Relaxed structures from a DFT study of 2H-WS2 (P63/mmc) with N on 1.56% of the S sites (5.7×10²⁰ cm⁻³); bulk layered crystal, periodic array of neutral dopants, at the undoped r2SCAN+rVV10 lattice

They can include metastable forms, forms that only their symmetry keeps from distorting, and reference structures, such as a clean host or a free molecule. Many lattices were held, and may come from another functional.

A doped cell (1 N, 63 S and 32 W atoms), relaxed in r2SCAN+rVV10 on the undoped crystal's lattice:
96
Lattice="0 0 12.4942 6.341 10.9829 0 -6.341 10.9829 0" pbc="T T T"
S 0 3.661 1.562
S -1.586 6.407 1.563
S 1.586 6.407 1.563
S -3.172 9.152 1.564
S 0 9.152 1.562
S 3.172 9.152 1.564
S -4.756 11.897 1.563
S -1.586 11.898 1.562
S 1.586 11.898 1.562
S 4.756 11.897 1.563
S -3.17 14.644 1.563
S 0 14.645 1.564
S 3.17 14.644 1.563
S -1.588 17.388 1.565
S 1.588 17.388 1.565
S 0 20.138 1.565
W 0 1.83 3.129
W -1.586 4.576 3.129
W 1.586 4.576 3.129
W -3.171 7.322 3.131
W 0 7.322 3.129
W 3.171 7.322 3.131
W -4.756 10.067 3.131
W -1.586 10.067 3.129
W 1.586 10.067 3.129
W 4.756 10.067 3.131
W -3.171 12.813 3.129
W 0 12.814 3.129
W 3.171 12.813 3.129
W -1.585 15.56 3.131
W 1.585 15.56 3.131
W 0 18.305 3.126
S 0 3.661 4.693
S -1.586 6.407 4.695
S 1.586 6.407 4.695
S -3.171 9.152 4.696
S 0 9.152 4.694
S 3.171 9.152 4.696
S -4.756 11.898 4.695
S -1.585 11.898 4.694
S 1.585 11.898 4.694
S 4.756 11.898 4.695
S -3.17 14.644 4.695
S 0 14.644 4.696
S 3.17 14.644 4.695
S -1.581 17.392 4.697
S 1.581 17.392 4.697
S 0 20.131 4.697
S 0 1.822 7.79
S -1.593 4.58 7.79
S 1.593 4.58 7.79
S -3.224 7.319 7.81
S 0 7.324 7.792
S 3.224 7.319 7.81
S -4.785 10.023 7.81
S 4.785 10.023 7.81
S -1.591 10.064 7.796
S 1.591 10.064 7.796
S -3.168 12.812 7.792
S 0 12.82 7.796
S 3.168 12.812 7.792
S -1.561 15.607 7.81
S 1.561 15.607 7.81
N 0 18.305 8.366
W 0 3.661 9.349
W -1.592 6.408 9.355
W 1.592 6.408 9.355
W -3.175 9.15 9.366
W 0 9.153 9.357
W 3.175 9.15 9.366
W -4.758 11.891 9.355
W -1.584 11.898 9.357
W 1.584 11.898 9.357
W 4.758 11.891 9.355
W -3.166 14.649 9.355
W 0 14.649 9.366
W 3.166 14.649 9.355
W -1.503 17.437 9.4
W 1.503 17.437 9.4
W 0 20.04 9.4
S 0 1.831 10.914
S -1.584 4.576 10.914
S 1.584 4.576 10.914
S -3.174 7.316 10.927
S 0 7.32 10.916
S 3.174 7.316 10.927
S -4.763 10.067 10.927
S -1.584 10.068 10.925
S 1.584 10.068 10.925
S 4.763 10.067 10.927
S -3.172 12.814 10.916
S 0 12.812 10.925
S 3.172 12.814 10.916
S -1.588 15.565 10.927
S 1.588 15.565 10.927
S 0 18.305 11.098
